Relaxed structures: Y3Sc2InN6

In Y3Sc2InN6, every In atom was replaced by Al or Ga. Each began in the structure of Y3Sc2InN6, and the atoms and the lattice relaxed within its symmetry.

Y3Sc2InN6 (P4/mmm), relaxed in PBEsol (our DFT code):
{"group": "P4/mmm", "cell": {"a": 3.331, "c": 14.137}, "sites": [["In", "1a", 0, 0, 0], ["N", "1b", 0, 0, 0.5], ["N", "1c", 0.5, 0.5, 0], ["N", "2g", 0, 0, 0.176], ["N", "2h", 0.5, 0.5, 0.3347], ["Sc", "2g", 0, 0, 0.3354], ["Y", "1d", 0.5, 0.5, 0.5], ["Y", "2h", 0.5, 0.5, 0.1696]]}

Y3Sc2InN6 (P4/mmm), relaxed in r2SCAN (our DFT code):
{"group": "P4/mmm", "cell": {"a": 3.354, "c": 14.22}, "sites": [["In", "1a", 0, 0, 0], ["N", "1b", 0, 0, 0.5], ["N", "1c", 0.5, 0.5, 0], ["N", "2g", 0, 0, 0.1748], ["N", "2h", 0.5, 0.5, 0.3345], ["Sc", "2g", 0, 0, 0.3351], ["Y", "1d", 0.5, 0.5, 0.5], ["Y", "2h", 0.5, 0.5, 0.1692]]}

Y3Sc2InN6 (P4/mmm), relaxed in optB88-vdW (VASP):
{"group": "P4/mmm", "cell": {"a": 3.361, "c": 14.26}, "sites": [["In", "1a", 0, 0, 0], ["N", "1b", 0, 0, 0.5], ["N", "1c", 0.5, 0.5, 0], ["N", "2g", 0, 0, 0.1763], ["N", "2h", 0.5, 0.5, 0.3349], ["Sc", "2g", 0, 0, 0.3357], ["Y", "1d", 0.5, 0.5, 0.5], ["Y", "2h", 0.5, 0.5, 0.17]]}

Y3Sc2InN6 (P4/mmm), relaxed in r2SCAN+SOC (our DFT code):
{"group": "P4/mmm", "cell": {"a": 3.354, "c": 14.219}, "sites": [["In", "1a", 0, 0, 0], ["N", "1b", 0, 0, 0.5], ["N", "1c", 0.5, 0.5, 0], ["N", "2g", 0, 0, 0.1748], ["N", "2h", 0.5, 0.5, 0.3344], ["Sc", "2g", 0, 0, 0.3351], ["Y", "1d", 0.5, 0.5, 0.5], ["Y", "2h", 0.5, 0.5, 0.1692]]}

Y3Sc2InN6 (P4/mmm), relaxed in HSE12 (our DFT code):
{"group": "P4/mmm", "cell": {"a": 3.341, "c": 14.151}, "sites": [["In", "1a", 0, 0, 0], ["N", "1b", 0, 0, 0.5], ["N", "1c", 0.5, 0.5, 0], ["N", "2g", 0, 0, 0.1738], ["N", "2h", 0.5, 0.5, 0.3342], ["Sc", "2g", 0, 0, 0.3348], ["Y", "1d", 0.5, 0.5, 0.5], ["Y", "2h", 0.5, 0.5, 0.1686]]}

Y3Sc2AlN6 (P4/mmm), unstable to distortion according to a learned potential, relaxed in PBEsol (our DFT code):
{"group": "P4/mmm", "cell": {"a": 3.298, "c": 13.842}, "sites": [["Al", "1a", 0, 0, 0], ["N", "1b", 0, 0, 0.5], ["N", "1c", 0.5, 0.5, 0], ["N", "2g", 0, 0, 0.1576], ["N", "2h", 0.5, 0.5, 0.3311], ["Sc", "2g", 0, 0, 0.331], ["Y", "1d", 0.5, 0.5, 0.5], ["Y", "2h", 0.5, 0.5, 0.1606]]}

Y3Sc2AlN6 (P4/mmm), unstable to distortion according to a learned potential, relaxed in r2SCAN (our DFT code):
{"group": "P4/mmm", "cell": {"a": 3.32, "c": 13.927}, "sites": [["Al", "1a", 0, 0, 0], ["N", "1b", 0, 0, 0.5], ["N", "1c", 0.5, 0.5, 0], ["N", "2g", 0, 0, 0.1559], ["N", "2h", 0.5, 0.5, 0.3308], ["Sc", "2g", 0, 0, 0.3305], ["Y", "1d", 0.5, 0.5, 0.5], ["Y", "2h", 0.5, 0.5, 0.1594]]}

Y3Sc2AlN6 (P4/mmm), unstable to distortion according to a learned potential, relaxed in optB88-vdW (VASP):
{"group": "P4/mmm", "cell": {"a": 3.324, "c": 13.949}, "sites": [["Al", "1a", 0, 0, 0], ["N", "1b", 0, 0, 0.5], ["N", "1c", 0.5, 0.5, 0], ["N", "2g", 0, 0, 0.1572], ["N", "2h", 0.5, 0.5, 0.331], ["Sc", "2g", 0, 0, 0.3307], ["Y", "1d", 0.5, 0.5, 0.5], ["Y", "2h", 0.5, 0.5, 0.1603]]}

Y3Sc2AlN6 (P4/mmm), unstable to distortion according to a learned potential, relaxed in r2SCAN+SOC (our DFT code):
{"group": "P4/mmm", "cell": {"a": 3.32, "c": 13.927}, "sites": [["Al", "1a", 0, 0, 0], ["N", "1b", 0, 0, 0.5], ["N", "1c", 0.5, 0.5, 0], ["N", "2g", 0, 0, 0.1559], ["N", "2h", 0.5, 0.5, 0.3308], ["Sc", "2g", 0, 0, 0.3305], ["Y", "1d", 0.5, 0.5, 0.5], ["Y", "2h", 0.5, 0.5, 0.1594]]}

Y3Sc2AlN6 (P4/mmm), unstable to distortion according to a learned potential, relaxed in HSE12 (our DFT code):
{"group": "P4/mmm", "cell": {"a": 3.306, "c": 13.882}, "sites": [["Al", "1a", 0, 0, 0], ["N", "1b", 0, 0, 0.5], ["N", "1c", 0.5, 0.5, 0], ["N", "2g", 0, 0, 0.1561], ["N", "2h", 0.5, 0.5, 0.3307], ["Sc", "2g", 0, 0, 0.3303], ["Y", "1d", 0.5, 0.5, 0.5], ["Y", "2h", 0.5, 0.5, 0.1591]]}

Y3Sc2GaN6 (P4/mmm), unstable to distortion according to a learned potential, relaxed in PBEsol (our DFT code):
{"group": "P4/mmm", "cell": {"a": 3.305, "c": 13.942}, "sites": [["Ga", "1a", 0, 0, 0], ["N", "1b", 0, 0, 0.5], ["N", "1c", 0.5, 0.5, 0], ["N", "2g", 0, 0, 0.1665], ["N", "2h", 0.5, 0.5, 0.3321], ["Sc", "2g", 0, 0, 0.3324], ["Y", "1d", 0.5, 0.5, 0.5], ["Y", "2h", 0.5, 0.5, 0.1629]]}

Y3Sc2GaN6 (P4/mmm), unstable to distortion according to a learned potential, relaxed in r2SCAN (our DFT code):
{"group": "P4/mmm", "cell": {"a": 3.329, "c": 14.015}, "sites": [["Ga", "1a", 0, 0, 0], ["N", "1b", 0, 0, 0.5], ["N", "1c", 0.5, 0.5, 0], ["N", "2g", 0, 0, 0.1647], ["N", "2h", 0.5, 0.5, 0.3318], ["Sc", "2g", 0, 0, 0.3319], ["Y", "1d", 0.5, 0.5, 0.5], ["Y", "2h", 0.5, 0.5, 0.1619]]}

Y3Sc2GaN6 (P4/mmm), unstable to distortion according to a learned potential, relaxed in optB88-vdW (VASP):
{"group": "P4/mmm", "cell": {"a": 3.334, "c": 14.07}, "sites": [["Ga", "1a", 0, 0, 0], ["N", "1b", 0, 0, 0.5], ["N", "1c", 0.5, 0.5, 0], ["N", "2g", 0, 0, 0.1675], ["N", "2h", 0.5, 0.5, 0.3324], ["Sc", "2g", 0, 0, 0.3327], ["Y", "1d", 0.5, 0.5, 0.5], ["Y", "2h", 0.5, 0.5, 0.1633]]}

Y3Sc2GaN6 (P4/mmm), unstable to distortion according to a learned potential, relaxed in r2SCAN+SOC (our DFT code):
{"group": "P4/mmm", "cell": {"a": 3.329, "c": 14.014}, "sites": [["Ga", "1a", 0, 0, 0], ["N", "1b", 0, 0, 0.5], ["N", "1c", 0.5, 0.5, 0], ["N", "2g", 0, 0, 0.1647], ["N", "2h", 0.5, 0.5, 0.3318], ["Sc", "2g", 0, 0, 0.3319], ["Y", "1d", 0.5, 0.5, 0.5], ["Y", "2h", 0.5, 0.5, 0.1619]]}

Y3Sc2GaN6 (P4/mmm), unstable to distortion according to a learned potential, relaxed in HSE12 (our DFT code):
{"group": "P4/mmm", "cell": {"a": 3.315, "c": 13.948}, "sites": [["Ga", "1a", 0, 0, 0], ["N", "1b", 0, 0, 0.5], ["N", "1c", 0.5, 0.5, 0], ["N", "2g", 0, 0, 0.1632], ["N", "2h", 0.5, 0.5, 0.3315], ["Sc", "2g", 0, 0, 0.3316], ["Y", "1d", 0.5, 0.5, 0.5], ["Y", "2h", 0.5, 0.5, 0.1612]]}

Y3Sc2GaN6 (P4/mmm), held on the lattice of Y3Sc2InN6, relaxed in HSE06 (our DFT code):
{"group": "P4/mmm", "cell": {"a": 3.345, "c": 14.17}, "sites": [["Ga", "1a", 0, 0, 0], ["N", "1b", 0, 0, 0.5], ["N", "1c", 0.5, 0.5, 0], ["N", "2g", 0, 0, 0.164], ["N", "2h", 0.5, 0.5, 0.3317], ["Sc", "2g", 0, 0, 0.3319], ["Y", "1d", 0.5, 0.5, 0.5], ["Y", "2h", 0.5, 0.5, 0.1614]]}

Y3Sc2GaN6 (P4/mmm), held on the lattice of Y3Sc2InN6, relaxed in PBEsol (our DFT code):
{"group": "P4/mmm", "cell": {"a": 3.331, "c": 14.137}, "sites": [["Ga", "1a", 0, 0, 0], ["N", "1b", 0, 0, 0.5], ["N", "1c", 0.5, 0.5, 0], ["N", "2g", 0, 0, 0.1672], ["N", "2h", 0.5, 0.5, 0.3323], ["Sc", "2g", 0, 0, 0.3326], ["Y", "1d", 0.5, 0.5, 0.5], ["Y", "2h", 0.5, 0.5, 0.1631]]}

Y3Sc2GaN6 (P4/mmm), held on the lattice of Y3Sc2InN6, relaxed in r2SCAN (our DFT code):
{"group": "P4/mmm", "cell": {"a": 3.354, "c": 14.221}, "sites": [["Ga", "1a", 0, 0, 0], ["N", "1b", 0, 0, 0.5], ["N", "1c", 0.5, 0.5, 0], ["N", "2g", 0, 0, 0.1652], ["N", "2h", 0.5, 0.5, 0.3319], ["Sc", "2g", 0, 0, 0.3321], ["Y", "1d", 0.5, 0.5, 0.5], ["Y", "2h", 0.5, 0.5, 0.162]]}

Y3Sc2GaN6 (P4/mmm), held on the lattice of Y3Sc2InN6, relaxed in optB88-vdW (VASP):
{"group": "P4/mmm", "cell": {"a": 3.361, "c": 14.261}, "sites": [["Ga", "1a", 0, 0, 0], ["N", "1b", 0, 0, 0.5], ["N", "1c", 0.5, 0.5, 0], ["N", "2g", 0, 0, 0.1685], ["N", "2h", 0.5, 0.5, 0.3326], ["Sc", "2g", 0, 0, 0.3329], ["Y", "1d", 0.5, 0.5, 0.5], ["Y", "2h", 0.5, 0.5, 0.1637]]}

Y3Sc2GaN6 (P4/mmm), held on the lattice of Y3Sc2InN6, relaxed in r2SCAN+SOC (our DFT code):
{"group": "P4/mmm", "cell": {"a": 3.354, "c": 14.219}, "sites": [["Ga", "1a", 0, 0, 0], ["N", "1b", 0, 0, 0.5], ["N", "1c", 0.5, 0.5, 0], ["N", "2g", 0, 0, 0.1652], ["N", "2h", 0.5, 0.5, 0.3319], ["Sc", "2g", 0, 0, 0.3321], ["Y", "1d", 0.5, 0.5, 0.5], ["Y", "2h", 0.5, 0.5, 0.162]]}

Y3Sc2GaN6 (P4/mmm), held on the lattice of Y3Sc2InN6, relaxed in HSE12 (our DFT code):
{"group": "P4/mmm", "cell": {"a": 3.341, "c": 14.152}, "sites": [["Ga", "1a", 0, 0, 0], ["N", "1b", 0, 0, 0.5], ["N", "1c", 0.5, 0.5, 0], ["N", "2g", 0, 0, 0.1633], ["N", "2h", 0.5, 0.5, 0.3316], ["Sc", "2g", 0, 0, 0.3317], ["Y", "1d", 0.5, 0.5, 0.5], ["Y", "2h", 0.5, 0.5, 0.161]]}
